Relaxed structures: BaHfFe2Si2

Biaxial strain was applied to BaHfFe2Si2 in the (100) plane. Positive strain is tensile. Indices refer to the conventional cell of the ordered crystal (P4mm). The atoms and the rest of the lattice relaxed, so that the only stress is the imposed one.

BaHfFe2Si2 (P4mm), -1.6% biaxial strain in the (100) plane, relaxed in PBE (GPAW):
{"group": "Pmm2", "cell": {"a": 3.898, "b": 3.99, "c": 7.729}, "sites": [["Ba", "1a", 0, 0, 0.3556], ["Fe", "1b", 0, 0.5, 0.9726], ["Fe", "1c", 0.5, 0, 0.976], ["Hf", "1d", 0.5, 0.5, 0.75], ["Si", "1a", 0, 0, 0.8168], ["Si", "1d", 0.5, 0.5, 0.129]]}

BaHfFe2Si2 (P4mm), -0.8% biaxial strain in the (100) plane, relaxed in PBE (GPAW):
{"group": "Pmm2", "cell": {"a": 3.929, "b": 3.975, "c": 7.792}, "sites": [["Ba", "1a", 0, 0, 0.3546], ["Fe", "1b", 0, 0.5, 0.9733], ["Fe", "1c", 0.5, 0, 0.9749], ["Hf", "1d", 0.5, 0.5, 0.7521], ["Si", "1a", 0, 0, 0.8178], ["Si", "1d", 0.5, 0.5, 0.1273]]}

BaHfFe2Si2 (P4mm), +0.8% biaxial strain in the (100) plane, relaxed in PBE (GPAW):
{"group": "Pmm2", "cell": {"a": 3.948, "b": 3.993, "c": 7.918}, "sites": [["Ba", "1a", 0, 0, 0.648], ["Fe", "1b", 0, 0.5, 0.0269], ["Fe", "1c", 0.5, 0, 0.0254], ["Hf", "1d", 0.5, 0.5, 0.2439], ["Si", "1a", 0, 0, 0.1802], ["Si", "1d", 0.5, 0.5, 0.8757]]}

BaHfFe2Si2 (P4mm), +1.6% biaxial strain in the (100) plane, relaxed in PBE (GPAW):
{"group": "Pmm2", "cell": {"a": 3.935, "b": 4.024, "c": 7.981}, "sites": [["Ba", "1a", 0, 0, 0.6496], ["Fe", "1b", 0, 0.5, 0.0277], ["Fe", "1c", 0.5, 0, 0.0248], ["Hf", "1d", 0.5, 0.5, 0.2419], ["Si", "1a", 0, 0, 0.179], ["Si", "1d", 0.5, 0.5, 0.877]]}

BaHfFe2Si2 (P4mm), +1.6% biaxial strain in the (100) plane, other dimensions held, relaxed in PBE (GPAW):
{"group": "Pmm2", "cell": {"a": 3.961, "b": 4.024, "c": 7.981}, "sites": [["Ba", "1a", 0, 0, 0.6503], ["Fe", "1b", 0, 0.5, 0.0273], ["Fe", "1c", 0.5, 0, 0.0253], ["Hf", "1d", 0.5, 0.5, 0.2411], ["Si", "1a", 0, 0, 0.1786], ["Si", "1d", 0.5, 0.5, 0.8774]]}
